Relaxed structures: Al4NAs3

One point defect at a time was put into Al4NAs3: N-on-As antisite (site 1 of 2); Al interstitial; H interstitial. The perfect cell has 48 atoms. Its lattice was held, and the atoms relaxed.

Al4NAs3 (C2), relaxed in PBEsol:
{"group": "C2", "cell": {"a": 7.62, "b": 10.638, "c": 3.764, "beta": 90.0}, "sites": [["Al", "2b", 0, 0.0022, 0.5], ["Al", "2b", 0, 0.47, 0.5], ["Al", "4c", 0.212, 0.2669, 0], ["As", "2a", 0, 0.8676, 0], ["As", "4c", 0.2442, 0.6269, 0.5003], ["N", "2a", 0, 0.3725, 0]]}

A neutral N-on-As antisite (site 1 of 2) in Al4NAs3 (C2), 48-atom cell, relaxed in PBEsol:
{"group": "C2", "cell": {"a": 16.874, "b": 10.638, "c": 10.711, "beta": 107.81}, "sites": [["Al", "4c", 0.0703, 0.0225, 0.9306], ["Al", "4c", 0.0714, 0.7341, 0.1433], ["Al", "4c", 0.0721, 0.2314, 0.6421], ["Al", "4c", 0.0785, 0.2148, 0.1573], ["Al", "4c", 0.0825, 0.0282, 0.4129], ["Al", "4c", 0.0845, 0.4956, 0.4117], ["Al", "4c", 0.0846, 0.5289, 0.9155], ["Al", "4c", 0.0956, 0.7359, 0.6931], ["Al", "4c", 0.2311, 0.2328, 0.4625], ["Al", "4c", 0.2351, 0.7381, 0.9742], ["Al", "4c", 0.2466, 0.0284, 0.2489], ["Al", "4c", 0.2495, 0.4942, 0.2465], ["As", "2b", 0, 0.6288, 0.5], ["As", "4c", 0.0012, 0.8816, 0.7552], ["As", "4c", 0.0019, 0.3667, 0.7586], ["As", "4c", 0.1608, 0.3672, 0.0782], ["As", "4c", 0.1629, 0.8818, 0.081], ["As", "4c", 0.1656, 0.8722, 0.5792], ["As", "4c", 0.1661, 0.1295, 0.8396], ["As", "4c", 0.1686, 0.3727, 0.5859], ["As", "4c", 0.1709, 0.6341, 0.3364], ["N", "2a", 0, 0.1252, 0], ["N", "2a", 0, 0.6287, 0], ["N", "2b", 0, 0.1267, 0.5], ["N", "4c", 0.1598, 0.1252, 0.3197], ["N", "4c", 0.1652, 0.6294, 0.8345]]}

A neutral Al interstitial in Al4NAs3 (C2), 48-atom cell, relaxed in PBEsol:
49
Lattice="7.5277 3.81 -5.3189 -7.5277 -3.81 -5.3189 -7.5277 7.62 0" pbc="T T T"
As -1.898 1.908 -9.294
As -5.624 5.725 -9.146
Al -3.851 1.644 -7.858
Al -3.858 -1.591 -7.81
Al -7.557 1.628 -7.753
Al -0.095 1.574 -7.73
Al -7.645 6.021 -7.73
Al -3.614 6.036 -7.73
Al -3.591 9.209 -7.73
N -3.986 0.024 -6.709
As -11.288 3.824 -6.742
As -7.505 3.821 -6.717
As -3.708 3.806 -6.743
As -0.001 3.804 -6.743
As 3.797 3.79 -6.717
N 0.277 7.587 -6.71
N -7.542 0.022 -6.604
N -0.511 -0.011 -6.627
N -3.198 7.621 -6.627
Al -2.321 0.025 -5.737
Al -1.388 7.585 -5.738
Al -9.382 -0.005 -5.587
Al -5.726 -0.026 -5.574
Al 2.017 7.636 -5.574
Al -13.146 3.805 -5.252
Al -9.389 3.843 -5.31
Al -5.596 3.827 -5.343
Al -1.854 3.805 -5.285
Al 1.887 3.783 -5.343
Al 5.68 3.767 -5.31
Al -7.328 7.575 -4.761
Al -3.907 7.655 -4.76
As -1.822 1.805 -3.991
As 1.846 1.795 -4.047
As -9.339 1.893 -3.975
As -5.517 1.883 -3.995
As 1.808 5.727 -3.995
As -5.554 5.815 -4.047
As -1.887 5.806 -3.992
As -9.329 5.851 -4.023
As -1.907 9.379 -4.024
As -5.612 -1.924 -3.827
Al -7.386 2.156 -2.539
Al -7.378 5.392 -2.491
Al -3.68 2.172 -2.434
Al 0.026 2.231 -2.4
Al -3.735 5.379 -2.4
As -7.476 7.596 -1.423
N -3.694 3.778 -1.285

A neutral H interstitial in Al4NAs3 (C2), 48-atom cell, relaxed in PBEsol:
49
Lattice="7.5277 3.81 -5.3189 -7.5277 -3.81 -5.3189 -7.5277 7.62 0" pbc="T T T"
As -1.92 1.931 -9.328
As -5.592 5.645 -9.272
Al -3.754 -1.637 -7.82
Al -3.743 1.64 -7.762
Al -0.074 1.626 -7.806
Al -7.55 6.034 -7.834
Al 0.063 6.007 -7.81
Al -4.006 9.264 -7.763
Al -7.472 1.644 -7.688
Al -3.811 6.186 -7.66
N -4.546 7.723 -6.887
N -3.747 -0.013 -6.678
N -0.202 0.005 -6.66
As -11.255 3.845 -6.661
As 0.025 3.82 -6.702
As -7.52 3.879 -6.667
As -3.721 3.883 -6.725
As 3.724 3.858 -6.709
H -2.153 6.883 -6.682
N -7.5 0.017 -6.625
N 0.386 7.6 -6.644
Al -5.66 0.005 -5.655
Al -5.933 7.665 -5.679
Al -1.957 -0.057 -5.595
Al -9.371 0.049 -5.611
Al 2.099 7.651 -5.631
Al -1.184 7.472 -5.459
Al -13.166 3.803 -5.252
Al -1.86 3.82 -5.262
Al 5.653 3.774 -5.329
Al -5.6 3.862 -5.277
Al -9.385 3.825 -5.197
Al 1.881 3.847 -5.218
As -5.752 -1.799 -4.043
As -1.861 1.845 -3.965
As -5.602 1.874 -4.007
As -5.62 5.825 -3.971
As -1.861 9.421 -4.033
As -9.438 1.856 -3.902
As 1.854 1.868 -3.94
As 1.903 5.808 -3.909
As -9.478 5.728 -3.798
As -1.778 5.706 -3.846
Al -3.73 2.224 -2.489
Al -7.432 5.404 -2.457
Al -3.732 5.493 -2.461
Al 0.008 2.226 -2.446
N -3.678 3.844 -1.357
As -7.5 7.619 -1.41
